Li5Fe2V5O12 (C2)

The starting structure is Materials Project mp-772522.

VASP relaxed the atoms and the lattice in PBE+U, with PBE PAW potentials (Li_sv, O, V_pv, Fe_pv), a 520 eV cutoff, Gaussian smearing of 0.05 eV, U = 3.25 eV on V d, U = 5.3 eV on Fe d and 5×5×2 k-points along the computed cell's own vectors. r2SCAN was run once at that geometry, with no U, from the same starting spins. The spins are collinear and spin–orbit coupling is left out, so no moment has an orbital part. An atom's moment is the part within a sphere round it, so the atoms' moments needn't add up to the cell's. In a test, such moments on V to Ni lay typically 0.2 to 0.4 μB from measured ordered moments. In a test, a search of spin orders like the one below ended with antiparallel spins for three in four known antiferromagnets, and with parallel ones for seven in eight ferromagnets.

Computing times, on virtual CPUs of a shared server
Method | k-points | Work | Runs | Total CPU time
PBE+U (VASP) | 5×5×2 | 1 cell of 24 atoms, relaxed | 17 | 24 h
r2SCAN (VASP) | 5×5×2 | 1 cell of 24 atoms, fixed geometry | 1 | 82 min
A total includes any relaxation, mostly from another method's geometry, and further runs for band edges, spin states, other properties or references, whose cells and meshes can differ.

The PBE+U formation energy is against the pure elements, each relaxed by the same method but with no U on V or Fe. It includes the fitted corrections of Wang et al. (2021) that the Materials Project uses: −0.687 eV for each O, −1.700 eV for each V and −2.256 eV for each Fe. In a test on known compounds, such values lay typically 0.05 eV per atom from measured enthalpies, and over 0.18 in one case of ten. It doesn't show whether the crystal is stable against other compounds.

The crystal is monoclinic, C2 (No. 5), with a = 5.240 Å, b = 8.898 Å, c = 9.946 Å, β = 99.4°. These and the sites are of the conventional cell, and the computed one has 24 atoms.

Element | Site | Position | Spin moment in PBE+U (μB) | Spin moment in r2SCAN (μB)
Li | 4c | 0.2528, 0.0848, 0.2650 | 0.00 | 0.00
Li | 4c | 0.2684, 0.4221, 0.2675 | 0.00 | 0.00
Li | 2b | 0, 0.0848, 1/2 | 0.00 | 0.00
O | 4c | 0.3527, 0.4151, 0.6235 | 0.02 | 0.06
O | 4c | 0.3965, 0.2444, 0.1162 | 0.03 | 0.06
O | 4c | 0.3726, 0.0899, 0.6272 | 0.04 | 0.09
O | 4c | 0.3643, 0.9137, 0.1217 | 0.05 | 0.09
O | 4c | 0.1027, 0.2620, 0.3708 | 0.04 | 0.07
O | 4c | 0.3672, 0.5731, 0.1226 | 0.01 | 0.04
V | 4c | 0.2402, 0.2462, 0.7430 | −1.87 | −1.91
V | 2a | 0, 0.5689, 0 | −1.87 | −1.92
V | 2b | 0, 0.4251, 1/2 | −1.88 | −1.95
V | 2a | 0, 0.9191, 0 | 1.84 | 1.71
Fe | 2b | 0, 0.7558, 1/2 | 3.71 | 3.81
Fe | 2a | 0, 0.2437, 0 | 3.72 | 3.69

Property | Method and value
Net spin moment of the 24-atom cell | PBE+U gives 2.00 μB, r2SCAN gives 1.99 μB
Formation energy | PBE+U gives −2.292 eV/atom
Volume | PBE+U gives 9.53 Å³ per atom

In PBE+U the state given has antiparallel spins that don't cancel, and a gap at the computed k-points. Its spins started with sizes of 3 μB on V and 5 μB on Fe. The crystal was first relaxed from a start with parallel spins, and two other patterns of signs were then tried at that geometry. The lower lay 13 meV per atom of Fe or V below the first state, so it was relaxed in its turn and is the one given. The first had parallel spins, with a net moment of 18.00 μB for this cell. An order that wasn't tried may lie lower. The relaxation kept the symmetry of the atoms and their starting spins. Any distortions of under 0.02 Å were then averaged out.